Nb2Ge (P-62m)

This crystal was built from Nb2Si (P-62m) by replacing Si by Ge.

Structure relaxed by r2SCAN in our DFT code. Relaxed separately: the hybrid HSE06 (our DFT code), PBEsol (our DFT code) and the machine-learned potential PET-OMAD-S.

Computing times, on virtual CPUs of a shared Intel Xeon server
Method | k-points | One run
r2SCAN (our DFT code) | 5×5×9 | 58 s on 1 CPU
r2SCAN (GPAW) | 5×5×9 | not given
PBEsol (our DFT code) | 5×5×9 | 52 s on 1 CPU
r2SCAN+SOC (our DFT code) | 5×5×9 | 3 min on 1 CPU
r2SCAN-L (VASP) | 5×5×9 | not given
HSE06 (our DFT code) | 5×5×9 | 91 s on 6 CPUs
PET-OMAD-S | n/a | under 1 s on 1 CPU
One run is the wall time to compute the 9-atom cell from scratch, at fixed geometry with those k-points, plus any analysis of its bands, orbitals and charges, which differs between methods.

HSE06 tends to make a metal's bands too wide and its moments too large, so a GGA is often nearer to measurement. The density of states is a broadened average over interpolated bands, and can be 20% or more from the value at the Fermi level itself.

The crystal is hexagonal (P-62m). Its primitive cell in POSCAR format:
Nb2Ge
1.0
7.1779 0 0
-3.589 6.2163 0
0 0 3.4517
Ge Nb
3 6
Direct
0 0 0
0.3333 0.6667 0.5
0.6667 0.3333 0.5
0.4075 0 0
0.5925 0.5925 0
0 0.4075 0
0.7348 0 0.5
0.2652 0.2652 0.5
0 0.7348 0.5

Formation energy (eV/atom): r2SCAN gives −0.402, HSE06 gives −0.456, PBEsol gives −0.404, PET-OMAD-S gives −0.439
Volume per atom (Å³): r2SCAN gives 17.11, HSE06 gives 16.92, PBEsol gives 16.73, PET-OMAD-S gives 16.77
Bulk modulus (GPa): PBEsol gives 192, PET-OMAD-S gives 174
Density of states at E_F (states/eV per atom): r2SCAN gives 0.92, HSE06 gives 0.74, PBEsol gives 0.94
Highest phonon at Γ (cm⁻¹): HSE06 gives 299, PBEsol gives 303, PET-OMAD-S gives 305

It has no band gap in r2SCAN, and the states at the Fermi level are mainly Nb d. It has none in HSE06 either.

At 0 K, PBEsol finds no imaginary vibration at the zone centre, though HSE06 finds it unstable, with imaginary vibration at the zone centre (down to 171i cm⁻¹).